Relaxed structures: MgYAu2Zn2

Films of MgYAu2Zn2 with (11-20) faces were cut to different thicknesses. Each has the bulk's composition, and bare surfaces. The in-plane lattice was held at the bulk's, and all atoms relaxed.

MgYAu2Zn2 (P-3m1), relaxed in r2SCAN+D3(BJ):
{"group": "P-3m1", "cell": {"a": 4.438, "c": 6.517}, "sites": [["Au", "2d", "1/3", "2/3", 0.2717], ["Mg", "1b", 0, 0, 0.5], ["Y", "1a", 0, 0, 0], ["Zn", "2d", "1/3", "2/3", 0.7104]]}

The (11-20) surface of MgYAu2Zn2 (P-3m1), 4.4 Å film, relaxed in r2SCAN:
12
Lattice="6.5984 0 0 0 7.7196 0 0 0 15.223" pbc="T T F"
Zn 2.08 1.189 6.293
Zn 4.519 6.53 6.293
Mg 3.299 3.86 6.437
Au 4.745 1.457 6.516
Au 1.853 6.263 6.516
Y 0 3.86 7.003
Y 0 0 8.22
Au 1.853 2.403 8.707
Au 4.745 5.316 8.707
Mg 3.299 0 8.786
Zn 4.519 2.671 8.93
Zn 2.08 5.049 8.93

The (11-20) surface of MgYAu2Zn2 (P-3m1), 4.4 Å film, relaxed in PBEsol:
12
Lattice="6.4713 0 0 0 7.7013 0 0 0 15.223" pbc="T T F"
Zn 2.008 1.185 6.292
Zn 4.463 6.516 6.292
Au 4.663 1.449 6.516
Mg 3.236 3.851 6.464
Au 1.809 6.252 6.516
Y 0 3.851 7
Y 0 0 8.223
Au 1.809 2.401 8.707
Au 4.663 5.3 8.707
Mg 3.236 0 8.759
Zn 4.463 2.666 8.931
Zn 2.008 5.036 8.931

The (11-20) surface of MgYAu2Zn2 (P-3m1), 4.4 Å film, relaxed in r2SCAN+D3(BJ):
12
Lattice="6.518 0 0 0 7.6867 0 0 0 15.223" pbc="T T F"
Zn 2.027 1.207 6.284
Zn 4.491 6.48 6.284
Mg 3.259 3.843 6.442
Au 4.691 1.434 6.498
Au 1.827 6.252 6.498
Y 0 3.843 6.981
Y 0 0 8.242
Au 1.827 2.409 8.725
Au 4.691 5.278 8.725
Mg 3.259 0 8.781
Zn 4.491 2.637 8.939
Zn 2.027 5.05 8.939

The (11-20) surface of MgYAu2Zn2 (P-3m1), 6.7 Å film, relaxed in r2SCAN:
18
Lattice="6.5984 0 0 0 7.7196 0 0 0 17.446" pbc="T T F"
Mg 3.299 3.86 6.251
Zn 2.039 1.221 6.356
Zn 4.559 6.498 6.356
Au 4.714 1.378 6.565
Au 1.884 6.342 6.565
Y 0 3.86 6.79
Y 0 0 8.723
Mg 3.299 0 8.723
Au 1.707 2.457 8.723
Zn 4.446 2.715 8.723
Zn 2.153 5.004 8.723
Au 4.891 5.262 8.723
Y 0 3.86 10.656
Au 4.714 1.378 10.881
Au 1.884 6.342 10.881
Zn 2.039 1.221 11.09
Zn 4.559 6.498 11.09
Mg 3.299 3.86 11.195

The (11-20) surface of MgYAu2Zn2 (P-3m1), 6.7 Å film, relaxed in PBEsol:
18
Lattice="6.4713 0 0 0 7.7013 0 0 0 17.446" pbc="T T F"
Mg 3.236 3.851 6.304
Zn 1.953 1.218 6.369
Zn 4.518 6.483 6.369
Au 4.637 1.366 6.555
Au 1.834 6.336 6.555
Y 0 3.851 6.796
Y 0 0 8.723
Mg 3.236 0 8.723
Au 1.687 2.465 8.723
Zn 4.419 2.68 8.723
Zn 2.053 5.022 8.723
Au 4.784 5.237 8.723
Y 0 3.851 10.65
Au 4.637 1.366 10.891
Au 1.834 6.336 10.891
Zn 1.953 1.218 11.077
Mg 3.236 3.851 11.142
Zn 4.518 6.483 11.077

The (11-20) surface of MgYAu2Zn2 (P-3m1), 6.7 Å film, relaxed in r2SCAN+D3(BJ):
18
Lattice="6.518 0 0 0 7.6867 0 0 0 17.446" pbc="T T F"
Zn 1.992 1.229 6.348
Mg 3.259 3.843 6.26
Zn 4.526 6.457 6.348
Au 4.666 1.361 6.555
Au 1.853 6.326 6.555
Y 0 3.843 6.767
Y 0 0 8.723
Mg 3.259 0 8.723
Au 1.696 2.453 8.723
Zn 4.425 2.686 8.723
Zn 2.093 5 8.723
Au 4.822 5.233 8.723
Y 0 3.843 10.679
Au 4.666 1.361 10.891
Au 1.853 6.326 10.891
Zn 1.992 1.229 11.098
Zn 4.526 6.457 11.098
Mg 3.259 3.843 11.186

The (11-20) surface of MgYAu2Zn2 (P-3m1), 8.9 Å film, relaxed in r2SCAN:
24
Lattice="6.5984 0 0 0 7.7196 0 0 0 19.669" pbc="T T F"
Zn 2.069 1.229 6.375
Zn 4.529 6.49 6.375
Mg 3.299 3.86 6.515
Au 4.72 1.368 6.569
Au 1.879 6.352 6.569
Y 0 3.86 6.699
Y 0 0 8.591
Au 1.75 2.529 8.685
Au 4.848 5.19 8.685
Mg 3.299 0 8.751
Zn 4.705 2.618 8.786
Zn 1.894 5.102 8.786
Zn 1.894 1.242 10.883
Mg 3.299 3.86 10.918
Zn 4.705 6.478 10.883
Au 4.848 1.33 10.984
Au 1.75 6.389 10.984
Y 0 3.86 11.078
Y 0 0 12.97
Au 1.879 2.492 13.1
Au 4.72 5.228 13.1
Mg 3.299 0 13.154
Zn 4.529 2.631 13.294
Zn 2.069 5.089 13.294

The (11-20) surface of MgYAu2Zn2 (P-3m1), 8.9 Å film, relaxed in PBEsol:
24
Lattice="6.4713 0 0 0 7.7013 0 0 0 19.669" pbc="T T F"
Zn 1.989 1.225 6.388
Zn 4.482 6.476 6.388
Mg 3.236 3.851 6.545
Au 4.642 1.365 6.564
Au 1.83 6.337 6.564
Y 0 3.851 6.691
Y 0 0 8.581
Au 1.706 2.529 8.69
Au 4.765 5.172 8.69
Mg 3.236 0 8.761
Zn 4.659 2.605 8.785
Zn 1.812 5.096 8.785
Zn 1.812 1.245 10.884
Mg 3.236 3.851 10.908
Zn 4.659 6.456 10.884
Au 4.765 1.322 10.979
Au 1.706 6.379 10.979
Y 0 3.851 11.088
Y 0 0 12.978
Mg 3.236 0 13.124
Au 1.83 2.486 13.105
Au 4.642 5.215 13.105
Zn 4.482 2.626 13.281
Zn 1.989 5.075 13.281

The (11-20) surface of MgYAu2Zn2 (P-3m1), 8.9 Å film, relaxed in r2SCAN+D3(BJ):
24
Lattice="6.518 0 0 0 7.6867 0 0 0 19.669" pbc="T T F"
Zn 2.02 1.234 6.373
Zn 4.498 6.452 6.373
Mg 3.259 3.843 6.517
Au 4.67 1.356 6.563
Au 1.848 6.331 6.563
Y 0 3.843 6.68
Y 0 0 8.597
Mg 3.259 0 8.747
Au 1.728 2.521 8.695
Au 4.79 5.165 8.695
Zn 4.648 2.604 8.781
Zn 1.87 5.083 8.781
Zn 1.87 1.24 10.888
Mg 3.259 3.843 10.922
Zn 4.648 6.447 10.888
Au 4.79 1.322 10.974
Au 1.728 6.365 10.974
Y 0 3.843 11.072
Y 0 0 12.989
Au 1.848 2.488 13.106
Au 4.67 5.199 13.106
Mg 3.259 0 13.152
Zn 4.498 2.609 13.296
Zn 2.02 5.078 13.296
